Relaxed structures: ZnGePAs

In ZnGePAs, a fraction x of the As atoms was replaced by Sb. Every composition used one cell of 12 atoms with 3 of these sites, and the atoms and the lattice relaxed.

ZnGePAs (Cm), relaxed in r2SCAN (our DFT code):
{"group": "Cm", "cell": {"a": 6.8, "b": 3.928, "c": 6.796, "beta": 109.49}, "sites": [["As", "2a", 0.1343, 0, 0.403], ["Ge", "2a", 0.023, 0.5, 0.569], ["P", "2a", 0.1411, 0.5, 0.9234], ["Zn", "2a", 0.0005, 0, 0.0014]]}

ZnGePAs (Cm), relaxed in PBEsol (our DFT code):
{"group": "Cm", "cell": {"a": 6.78, "b": 3.918, "c": 6.753, "beta": 109.57}, "sites": [["As", "2a", 0.1334, 0, 0.4004], ["Ge", "2a", 0.0229, 0.5, 0.5685], ["P", "2a", 0.1422, 0.5, 0.9267], ["Zn", "2a", 0.0005, 0, 0.001]]}

ZnGePAs (Cm), relaxed in SG4 (VASP):
{"group": "Cm", "cell": {"a": 6.772, "b": 3.913, "c": 6.736, "beta": 109.6}, "sites": [["As", "2a", 0.3667, 0.5, 0.5997], ["Ge", "2a", 0.4769, 0, 0.4308], ["P", "2a", 0.3578, 0, 0.0731], ["Zn", "2a", 0.4998, 0.5, 0.9997]]}

ZnGePAs (started in Cm), relaxed in HSE06 (our DFT code):
{"group": "R3m", "cell": {"a": 3.94, "c": 19.331}, "sites": [["As", "3a", 0, 0, 0.8649], ["Ge", "3a", 0, 0, 0.4769], ["P", "3a", 0, 0, 0.3595], ["Zn", "3a", 0, 0, 0.9998]]}

Zn3Ge3P3SbAs2 (Cm), relaxed in PBEsol (our DFT code):
{"group": "Cm", "cell": {"a": 6.853, "b": 11.883, "c": 6.859, "beta": 109.43}, "sites": [["As", "4b", 0.3648, 0.1655, 0.5948], ["Ge", "2a", 0.4635, 0, 0.4248], ["Ge", "4b", 0.4814, 0.3253, 0.4267], ["P", "2a", 0.3567, 0, 0.0718], ["P", "4b", 0.358, 0.3315, 0.073], ["Sb", "2a", 0.3706, 0.5, 0.6093], ["Zn", "2a", 0.0053, 0, 0.0219], ["Zn", "4b", 0.4994, 0.1659, 0.9965]]}

Zn3Ge3P3SbAs2 (Cm), relaxed in SG4 (VASP):
{"group": "Cm", "cell": {"a": 6.842, "b": 11.867, "c": 6.84, "beta": 109.46}, "sites": [["As", "4b", 0.1352, 0.3346, 0.4051], ["Ge", "2a", 0.0366, 0.5, 0.5758], ["Ge", "4b", 0.0188, 0.1748, 0.574], ["P", "2a", 0.1435, 0.5, 0.9287], ["P", "4b", 0.1423, 0.1687, 0.9274], ["Sb", "2a", 0.1287, 0, 0.3899], ["Zn", "2a", 0.4944, 0.5, 0.976], ["Zn", "4b", 0.0005, 0.3342, 0.0033]]}

Zn3Ge3P3SbAs2 (Cm), relaxed in HSE06 (our DFT code):
{"group": "Cm", "cell": {"a": 6.902, "b": 11.958, "c": 6.946, "beta": 109.3}, "sites": [["As", "4b", 0.1371, 0.3342, 0.4104], ["Ge", "2a", 0.037, 0.5, 0.5757], ["Ge", "4b", 0.0188, 0.1744, 0.5742], ["P", "2a", 0.1418, 0.5, 0.9228], ["P", "4b", 0.1401, 0.1684, 0.9217], ["Sb", "2a", 0.1316, 0, 0.3961], ["Zn", "2a", 0.4953, 0.5, 0.9808], ["Zn", "4b", 0.4996, 0.166, 0.001]]}

Zn3Ge3P3Sb2As (Cm), relaxed in PBEsol (our DFT code):
{"group": "Cm", "cell": {"a": 6.927, "b": 12.009, "c": 6.971, "beta": 109.31}, "sites": [["As", "2a", 0.47, 0, 0.4097], ["Ge", "2a", 0.3473, 0.5, 0.5776], ["Ge", "4b", 0.3658, 0.1587, 0.58], ["P", "2a", 0.4747, 0.5, 0.9266], ["P", "4b", 0.4765, 0.165, 0.9284], ["Sb", "4b", 0.4648, 0.3321, 0.3954], ["Zn", "2a", 0.3332, 0, 0.0033], ["Zn", "4b", 0.3285, 0.3325, 0.9826]]}

Zn3Ge3P3Sb2As (Cm), relaxed in SG4 (VASP):
{"group": "Cm", "cell": {"a": 6.915, "b": 11.991, "c": 6.951, "beta": 109.34}, "sites": [["As", "2a", 0.4699, 0, 0.4095], ["Ge", "2a", 0.3473, 0.5, 0.5782], ["Ge", "4b", 0.366, 0.1585, 0.581], ["P", "2a", 0.475, 0.5, 0.9271], ["P", "4b", 0.4769, 0.1649, 0.9292], ["Sb", "4b", 0.4644, 0.3319, 0.3947], ["Zn", "2a", 0.3332, 0, 0.0036], ["Zn", "4b", 0.3283, 0.3325, 0.981]]}

Zn3Ge3P3Sb2As (Cm), relaxed in HSE06 (our DFT code):
{"group": "Cm", "cell": {"a": 6.981, "b": 12.095, "c": 7.064, "beta": 109.18}, "sites": [["As", "2a", 0.1946, 0, 0.5844], ["Ge", "2a", 0.3196, 0.5, 0.4214], ["Ge", "4b", 0.3003, 0.159, 0.4195], ["P", "2a", 0.1942, 0.5, 0.0786], ["P", "4b", 0.1919, 0.1652, 0.0772], ["Sb", "4b", 0.1995, 0.3325, 0.5988], ["Zn", "2a", 0.3356, 0, 0.0026], ["Zn", "4b", 0.338, 0.3326, 0.016]]}

ZnGePSb (Cm), relaxed in r2SCAN (our DFT code):
{"group": "Cm", "cell": {"a": 7.038, "b": 4.065, "c": 7.142, "beta": 109.18}, "sites": [["Ge", "2a", 0.0281, 0.5, 0.5845], ["P", "2a", 0.1415, 0.5, 0.9244], ["Sb", "2a", 0.1342, 0, 0.4028], ["Zn", "2a", 0.4951, 0.5, 0.9851]]}

ZnGePSb (Cm), relaxed in PBEsol (our DFT code):
{"group": "Cm", "cell": {"a": 7.003, "b": 4.043, "c": 7.083, "beta": 109.26}, "sites": [["Ge", "2a", 0.028, 0.5, 0.5842], ["P", "2a", 0.1428, 0.5, 0.9282], ["Sb", "2a", 0.1329, 0, 0.3992], ["Zn", "2a", 0.4951, 0.5, 0.9851]]}

ZnGePSb (Cm), relaxed in SG4 (VASP):
{"group": "Cm", "cell": {"a": 6.99, "b": 4.036, "c": 7.063, "beta": 109.28}, "sites": [["Ge", "2a", 0.4717, 0, 0.4148], ["P", "2a", 0.3569, 0, 0.071], ["Sb", "2a", 0.3673, 0.5, 0.6016], ["Zn", "2a", 0.0052, 0, 0.0159]]}

ZnGePSb (started in Cm), relaxed in HSE06 (our DFT code):
{"group": "R3m", "cell": {"a": 4.078, "c": 20.315}, "sites": [["Ge", "3a", 0, 0, 0.5281], ["P", "3a", 0, 0, 0.6409], ["Sb", "3a", 0, 0, 0.135], ["Zn", "3a", 0, 0, 0.9948]]}
